Relaxed structures: BP

Films of BP with (10-10) faces were cut to different thicknesses. Each has the bulk's composition, and bare surfaces. The in-plane lattice was held at the bulk's, and all atoms relaxed.

The (10-10) surface of BP (P63mc), 8.3 Å film, relaxed in PBE (Quantum ESPRESSO):
12
Lattice="3.1984 0 0 0 5.3035 0 0 0 19.4645" pbc="T T F"
P 1.599 3.355 6.489
B 1.599 5.153 6.84
P 0 0.716 7.385
B 0 2.679 7.387
B 0 0.009 9.286
P 0 3.336 9.263
P 1.599 0.685 10.202
B 1.599 2.661 10.179
B 1.599 0.027 12.077
P 1.599 3.368 12.08
B 0 2.501 12.624
P 0 0.703 12.976

The (10-10) surface of BP (P63mc), 11.1 Å film, relaxed in PBE (Quantum ESPRESSO):
16
Lattice="3.1984 0 0 0 5.3035 0 0 0 22.235" pbc="T T F"
P 1.599 3.35 6.493
B 1.599 5.147 6.838
P 0 0.71 7.385
B 0 2.675 7.392
B 0 0.001 9.282
P 0 3.329 9.264
P 1.599 0.683 10.191
B 1.599 2.666 10.193
B 1.599 0.014 12.042
P 1.599 3.335 12.044
P 0 0.677 12.971
B 0 2.653 12.953
B 0 0.023 14.843
P 0 3.362 14.85
B 1.599 2.496 15.397
P 1.599 0.698 15.742

The (10-10) surface of BP (P63mc), 13.9 Å film, relaxed in PBE (Quantum ESPRESSO):
20
Lattice="3.1984 0 0 0 5.3035 0 0 0 25.0054" pbc="T T F"
P 1.599 3.347 6.494
B 1.599 5.144 6.837
P 0 0.707 7.385
B 0 2.672 7.393
P 0 3.325 9.264
B 0 5.301 9.283
P 1.599 0.681 10.19
B 1.599 2.666 10.194
B 1.599 0.008 12.04
P 1.599 3.329 12.044
P 0 0.677 12.962
B 0 2.66 12.965
B 0 0.014 14.811
P 0 3.332 14.815
P 1.599 0.674 15.741
B 1.599 2.649 15.723
B 1.599 0.02 17.613
P 1.599 3.359 17.621
B 0 2.493 18.168
P 0 0.695 18.511

The (10-10) surface of BP (P63mc), 16.6 Å film, relaxed in PBE (Quantum ESPRESSO):
24
Lattice="3.1984 0 0 0 5.3035 0 0 0 27.7759" pbc="T T F"
P 1.599 3.345 6.494
B 1.599 5.142 6.838
P 0 0.705 7.386
B 0 2.67 7.393
P 0 3.323 9.264
B 0 5.298 9.284
P 1.599 0.678 10.191
B 1.599 2.664 10.195
B 1.599 0.005 12.041
P 1.599 3.327 12.043
P 0 0.676 12.962
B 0 2.661 12.967
B 0 0.009 14.809
P 0 3.327 14.814
P 1.599 0.675 15.733
B 1.599 2.657 15.735
B 1.599 0.012 17.581
P 1.599 3.33 17.584
P 0 0.672 18.512
B 0 2.647 18.492
B 0 0.018 20.383
P 0 3.357 20.39
B 1.599 2.491 20.938
P 1.599 0.693 21.282
